Relaxed structures: PtBi2

The amount of Sb in PtBi2 was varied, by putting it in place of one Bi atom in cells of 27, 18 and 9 atoms. In each cell the atoms and the lattice relaxed.

PtBi2 (P-3m1), relaxed in r2SCAN (our DFT code):
{"group": "P-3m1", "cell": {"a": 4.134, "c": 5.569}, "sites": [["Bi", "2d", "1/3", "2/3", 0.2526], ["Pt", "1a", 0, 0, 0]]}

PtBi2 (P-3m1), relaxed in LDA (VASP):
{"group": "P-3m1", "cell": {"a": 4.035, "c": 5.499}, "sites": [["Bi", "2d", "1/3", "2/3", 0.2659], ["Pt", "1a", 0, 0, 0]]}

PtBi2 (P-3m1), relaxed in HSE06 (our DFT code):
{"group": "P-3m1", "cell": {"a": 4.139, "c": 5.503}, "sites": [["Bi", "2d", "1/3", "2/3", 0.2508], ["Pt", "1a", 0, 0, 0]]}

Sb substituting for Bi in PtBi2 (P-3m1), 5.56% Sb, relaxed in r2SCAN (our DFT code):
{"group": "R3m", "cell": {"a": 12.267, "c": 16.907}, "sites": [["Bi", "3a", 0, 0, 0.308], ["Bi", "3a", 0, 0, 0.6416], ["Bi", "9b", 0.2212, 0.4423, 0.8037], ["Bi", "9b", 0.2219, 0.4438, 0.4694], ["Bi", "9b", 0.2221, 0.4441, 0.1365], ["Bi", "18c", 0.0001, 0.3336, 0.6412], ["Pt", "9b", 0.109, 0.218, 0.8908], ["Pt", "9b", 0.1109, 0.2218, 0.2221], ["Pt", "9b", 0.111, 0.2221, 0.5556], ["Sb", "3a", 0, 0, 0.9691]]}

Sb substituting for Bi in PtBi2 (P-3m1), 5.56% Sb, relaxed in PBEsol (our DFT code):
{"group": "R3m", "cell": {"a": 12.125, "c": 16.715}, "sites": [["Bi", "3a", 0, 0, 0.3107], ["Bi", "3a", 0, 0, 0.6443], ["Bi", "9b", 0.2207, 0.4414, 0.8015], ["Bi", "9b", 0.2216, 0.4432, 0.4672], ["Bi", "9b", 0.2217, 0.4434, 0.1341], ["Bi", "18c", 0.0001, 0.3332, 0.9763], ["Pt", "9b", 0.1082, 0.2165, 0.8911], ["Pt", "9b", 0.1105, 0.2211, 0.222], ["Pt", "9b", 0.1106, 0.2212, 0.5554], ["Sb", "3a", 0, 0, 0.9738]]}

Sb substituting for Bi in PtBi2 (P-3m1), 5.56% Sb, relaxed in HSE06 (our DFT code):
{"group": "R3m", "cell": {"a": 12.601, "c": 16.125}, "sites": [["Bi", "3a", 0, 0, 0.3038], ["Bi", "3a", 0, 0, 0.6377], ["Bi", "9b", 0.221, 0.442, 0.8078], ["Bi", "9b", 0.2217, 0.4434, 0.4737], ["Bi", "9b", 0.2221, 0.4442, 0.141], ["Bi", "18c", 0.0007, 0.3338, 0.9702], ["Pt", "9b", 0.1091, 0.2182, 0.8911], ["Pt", "9b", 0.1107, 0.2214, 0.2217], ["Pt", "9b", 0.111, 0.2221, 0.556], ["Sb", "3a", 0, 0, 0.9631]]}

Sb substituting for Bi in PtBi2 (P-3m1), 8.33% Sb, relaxed in r2SCAN (our DFT code):
{"group": "P31m", "cell": {"a": 7.102, "c": 11.153}, "sites": [["Bi", "1a", 0, 0, 0.6288], ["Bi", "2b", "1/3", "2/3", 0.13], ["Bi", "2b", "1/3", "2/3", 0.627], ["Bi", "3c", 0, 0.332, 0.3689], ["Bi", "3c", 0, 0.3388, 0.8738], ["Pt", "3c", 0, 0.6674, 0.4983], ["Pt", "3c", 0, 0.6732, 0.0044], ["Sb", "1a", 0, 0, 0.1212]]}

Sb substituting for Bi in PtBi2 (P-3m1), 8.33% Sb, relaxed in PBEsol (our DFT code):
{"group": "P31m", "cell": {"a": 7.016, "c": 11.046}, "sites": [["Bi", "1a", 0, 0, 0.6331], ["Bi", "2b", "1/3", "2/3", 0.1322], ["Bi", "2b", "1/3", "2/3", 0.6301], ["Bi", "3c", 0, 0.3323, 0.3656], ["Bi", "3c", 0, 0.3401, 0.8702], ["Pt", "3c", 0, 0.668, 0.4984], ["Pt", "3c", 0, 0.6749, 0.0042], ["Sb", "1a", 0, 0, 0.1269]]}

Sb substituting for Bi in PtBi2 (P-3m1), 8.33% Sb, relaxed in HSE06 (our DFT code):
{"group": "P31m", "cell": {"a": 7.236, "c": 10.75}, "sites": [["Bi", "1a", 0, 0, 0.6235], ["Bi", "2b", "1/3", "2/3", 0.1256], ["Bi", "2b", "1/3", "2/3", 0.6226], ["Bi", "3c", 0, 0.3313, 0.3739], ["Bi", "3c", 0, 0.3392, 0.8778], ["Pt", "3c", 0, 0.6666, 0.4986], ["Pt", "3c", 0, 0.6732, 0.0045], ["Sb", "1a", 0, 0, 0.1157]]}

Sb substituting for Bi in PtBi2 (P-3m1), 16.7% Sb, relaxed in r2SCAN (our DFT code):
9
Lattice="4.1463 0 5.465 -2.0732 3.5908 5.465 -2.0732 -3.5908 5.465" pbc="T T T"
Pt -2.075 -3.544 5.497
Pt -0.039 -0.025 5.497
Sb -2.073 -1.197 6.738
Bi 2.073 -1.197 6.848
Bi 0 2.394 6.848
Bi -0.045 -2.409 9.552
Bi -2.037 1.166 9.552
Bi 2.082 1.243 9.552
Pt 0.041 -0.022 10.962

Sb substituting for Bi in PtBi2 (P-3m1), 16.7% Sb, relaxed in PBEsol (our DFT code):
9
Lattice="4.0737 0 5.4268 -2.0368 3.5279 5.4268 -2.0368 -3.5279 5.4268" pbc="T T T"
Pt -2.045 -3.474 5.457
Pt -0.043 -0.034 5.457
Sb -2.037 -1.176 6.771
Bi 0 2.352 6.844
Bi 2.037 -1.176 6.86
Bi -0.053 -2.365 9.425
Bi -1.999 1.137 9.425
Bi 2.052 1.228 9.425
Pt 0.05 -0.02 10.883

Sb substituting for Bi in PtBi2 (P-3m1), 16.7% Sb, relaxed in LDA (VASP):
9
Lattice="4.0212 0 5.436 -2.0106 3.4825 5.436 -2.0106 -3.4825 5.436" pbc="T T T"
Pt -2.021 -3.429 5.465
Pt -0.041 -0.036 5.465
Sb -2.011 -1.161 6.816
Bi 2.011 -1.161 6.905
Bi 0 2.322 6.883
Bi -0.052 -2.332 9.411
Bi -1.975 1.121 9.411
Bi 2.027 1.211 9.411
Pt 0.051 -0.018 10.901

Sb substituting for Bi in PtBi2 (P-3m1), 16.7% Sb, relaxed in HSE06 (our DFT code):
9
Lattice="4.169 0 5.3811 -2.0845 3.6105 5.3811 -2.0845 -3.6105 5.3811" pbc="T T T"
Pt -2.087 -3.562 5.414
Pt -0.04 -0.026 5.414
Sb -2.085 -1.204 6.611
Bi 2.085 -1.204 6.719
Bi 0 2.407 6.716
Bi -0.05 -2.422 9.429
Bi -2.047 1.168 9.429
Bi 2.096 1.254 9.429
Pt 0.043 -0.022 10.795
